Relaxed structures: Ni2In3

Films of Ni2In3 with (0001) faces were cut to different thicknesses. Each has the bulk's composition, and bare surfaces. The in-plane lattice was held at the bulk's, and all atoms relaxed.

The (0001) surface of Ni2In3 (P-3m1), 21.5 Å film, relaxed in PBE:
20
Lattice="4.4323 0 0 -2.2162 3.8385 0 0 0 32.9165" pbc="T T F"
In 2.216 1.28 6.525
Ni 0 2.559 7.614
In 0 0 8.357
Ni 2.216 1.28 9.242
In 0 2.559 10.286
In 2.216 1.28 11.895
Ni 0 2.559 13.028
In 0 0 13.789
Ni 2.216 1.28 14.531
In 0 2.559 15.682
In 2.216 1.28 17.235
Ni 0 2.559 18.386
In 0 0 19.127
Ni 2.216 1.28 19.888
In 0 2.559 21.022
In 2.216 1.28 22.631
Ni 0 2.559 23.674
In 0 0 24.559
Ni 2.216 1.28 25.303
In 0 2.559 26.391
